Crystal record: Rb2TlCrF6 (Fm-3m)

The starting structure is Materials Project mp-1113651.

VASP relaxed the atoms and the lattice in PBE+U, with PBE PAW potentials (F, Cr_pv, Rb_sv, Tl_d), a 520 eV cutoff, Gaussian smearing of 0.05 eV, U = 3.7 eV on Cr d and 4×4×4 k-points along the computed cell's own vectors. r2SCAN was run once at that geometry, with no U, from the same starting spins. Its potential for Cr has the 3p shell in the core. The spins are collinear and spin–orbit coupling is left out, so no moment has an orbital part. An atom's moment is the part within a sphere round it, so the atoms' moments needn't add up to the cell's. In a test, such moments on V to Ni lay typically 0.2 to 0.4 μB from measured ordered moments. In a test, a search of spin orders like the one below ended with antiparallel spins for three in four known antiferromagnets, and with parallel ones for seven in eight ferromagnets.

Computing times, on virtual CPUs of a shared server
Method | k-points | Work | Runs | Total CPU time
PBE+U (VASP) | 4×4×4 | 1 cell of 10 atoms, relaxed | 6 | 2.9 h
r2SCAN (VASP) | 4×4×4 | 1 cell of 10 atoms, fixed geometry | 1 | 12 min
A total includes any relaxation, mostly from another method's geometry, and further runs for band edges, spin states, other properties or references, whose cells and meshes can differ.

A machine-learned potential finds that the relaxed structure, once disturbed, distorts and gains about 12 meV per atom or more. The PBE+U formation energy is against the pure elements, each relaxed by the same method but with no U on Cr. It includes the fitted corrections of Wang et al. (2021) that the Materials Project uses: −0.462 eV for each F and −1.999 eV for each Cr. In a test on known compounds, such values lay typically 0.05 eV per atom from measured enthalpies, and over 0.18 in one case of ten. It doesn't show whether the crystal is stable against other compounds.

The crystal is cubic, Fm-3m (No. 225), with a = 9.208 Å. These and the sites are of the conventional cell, and the computed one has 10 atoms.

Element | Site | Position | Spin moment in PBE+U (μB) | Spin moment in r2SCAN (μB)
F | 24e | 0, 0, 0.2124 | 0.00 | 0.01
Cr | 4a | 0, 0, 0 | 2.92 | 2.88
Rb | 8c | 1/4, 1/4, 1/4 | 0.00 | 0.00
Tl | 4b | 0, 0, 1/2 | −0.01 | −0.01

Net spin moment of the 10-atom cell: PBE+U gives 3.00 μB, r2SCAN gives 3.00 μB
Formation energy: PBE+U gives −2.888 eV/atom
Volume: PBE+U gives 19.52 Å³ per atom

In PBE+U the state given has parallel spins, and a gap at the computed k-points. Its spins started with sizes of 4 μB on Cr. The crystal was first relaxed from a start with parallel spins, and two other patterns of signs were then tried at that geometry. The first state is the one given. The nearest other had antiparallel spins that cancel, and lay within 1 meV per atom of Cr of it, above or below. So small a difference leaves the true order open. The relaxation kept the symmetry of the atoms and their starting spins. Any distortions of under 0.02 Å were then averaged out.